Computed properties of Ta2Pd (P4/nmm)

The starting structure is a calculated one from the Open Quantum Materials Database.

Method
We optimised the atoms and lattice with plane-wave r2SCAN in our DFT code, keeping the symmetry. We then ran the hybrid HSE06 (our DFT code) on the result. For comparison we relaxed it with PBEsol (VASP) and the machine-learned potential PET-MAD-S 1.6.

Computing times, on virtual CPUs of a shared AMD EPYC server
Method | k-points | One run
r2SCAN (our DFT code) | 12×12×4 | 68 s on 1 CPU
r2SCAN (VASP) | 12×12×4 | not given
PBEsol (VASP) | 12×12×4 | not given
MS1 (VASP) | 12×12×4 | not given
r2SCAN+D3(BJ)-ATM (our DFT code) | 12×12×4 | 37 s on 1 CPU
HSE06 (our DFT code) | 11×11×4 | 96 s on 6 CPUs
PET-MAD-S 1.6 | n/a | under 1 s on 1 CPU
PBEsol+DMFT (w2dynamics) | 12×12×4 | not given
One run is the wall time to compute the 6-atom cell from scratch, at fixed geometry with those k-points, plus any analysis of its bands, orbitals and charges, which differs between methods. DMFT's k-points and times are for primitive cells, which can have fewer atoms, and one run covers its bands and all the iterations of its loop.

HSE06 tends to make a metal's bands too wide and its moments too large, so a GGA is often nearer to measurement. The density of states is a broadened average over interpolated bands, and can be 20% or more from the value at the Fermi level itself.

Structure
The crystal is tetragonal (P4/nmm). Its primitive cell in fractional coordinates:
a, b, c = 3.287, 3.287, 9.39 Å; α, β, γ = 90°, 90°, 90°
Pd 0.5 0 0.4146
Pd 0 0.5 0.5854
Ta 0.5 0 0.0853
Ta 0 0.5 0.9147
Ta 0.5 0 0.7344
Ta 0 0.5 0.2656

Properties
Property | Method and value
Formation energy (eV/atom) | r2SCAN gives −0.267, PBEsol gives −0.264, PET-MAD-S 1.6 gives −0.231
Volume per atom (Å³) | r2SCAN gives 16.91, PBEsol gives 16.60, PET-MAD-S 1.6 gives 16.97
Bulk modulus (GPa) | PBEsol gives 218, PET-MAD-S 1.6 gives 165
Density of states at E_F (states/eV per atom) | r2SCAN gives 0.78, HSE06 gives 0.68, PBEsol gives 0.81
Shear modulus (GPa) | PBEsol gives 75, PET-MAD-S 1.6 gives 50
Debye temperature from elasticity (K) | PBEsol gives 287, PET-MAD-S 1.6 gives 237
Highest phonon at Γ (cm⁻¹) | PBEsol gives 191, PET-MAD-S 1.6 gives 176

It has no band gap in r2SCAN, and the states at the Fermi level are mainly Ta d. It has none in HSE06 either. Dynamical mean-field theory (PBEsol+DMFT in w2dynamics; U = 5.1 eV and J = 0.7 eV on Pd d) describes the paramagnet at 600 K. Such results depend on U and J. The paramagnet is a Fermi liquid. It has a mass enhancement of 1.0 and no large unscreened d moment.

Stability
At 0 K, PBEsol finds no imaginary vibration at the zone centre.